Computed properties of BaCa2Ti3O9 (Cmmm)

BaCa2Ti3O9 was modelled from BaSr2Ti3O9 (Cmmm; itself made from SrTiO3 by substitution) by replacing Sr by Ca.

Method
The geometry is from PBEsol (VASP, 520 eV cutoff) under symmetry constraints. Single-point runs followed with TPSS (Quantum ESPRESSO). Values from the machine-learned potential SevenNet-0 follow a separate relaxation.

Computing times, on virtual CPUs of a shared server
Method | k-points | One run
PBEsol (VASP) | 5×5×7 | not given
TPSS (Quantum ESPRESSO) | 5×5×7 | 9.1 min on 16 CPUs
SevenNet-0 | n/a | under 1 s on 1 CPU
One run is the wall time to compute the 15-atom cell from scratch, at fixed geometry with those k-points, plus any analysis of its bands, orbitals and charges, which differs between methods.

A machine-learned potential finds that this structure, once disturbed, distorts and gains at least 18 meV per atom.

Structure
data_BaCa2Ti3O9
_symmetry_space_group_name_H-M 'Cmmm'
_symmetry_Int_Tables_number 65
_cell_length_a 5.519
_cell_length_b 16.473
_cell_length_c 3.89
_cell_angle_alpha 90
_cell_angle_beta 90
_cell_angle_gamma 90
loop_
_atom_site_label
_atom_site_fract_x
_atom_site_fract_y
_atom_site_fract_z
O1 0.256 0.0863 0.5
O2 0.25 0.25 0.5
O3 0 0.1731 0
O4 0 0.5 0
Ti1 0 0.1691 0.5
Ti2 0 0.5 0.5
Ca1 0 0.3314 0
Ba1 0 0 0

Ti has 6 O at 1.92 to 1.96 Å.

Properties
Property | Method and value
Band gap (eV) | PBEsol gives 1.78, TPSS gives 2.07
Formation energy (eV/atom) | PBEsol gives −3.210, SevenNet-0 gives −3.118
Volume per atom (Å³) | PBEsol gives 11.79, SevenNet-0 gives 12.21
Harmonic-mean electron mass (m_e) | PBEsol gives 0.541, TPSS gives 0.573
Harmonic-mean hole mass (m_e) | PBEsol gives 1.12
Highest TO phonon at Γ (cm⁻¹) | SevenNet-0 gives 794

In PBEsol the gap is indirect; the valence edge is mainly O p; the conduction edge is mainly Ti d.

Stability
At 0 K, local-orbital PBE in the program CP2K finds it unstable, with imaginary vibration at the zone centre (down to 178i cm⁻¹).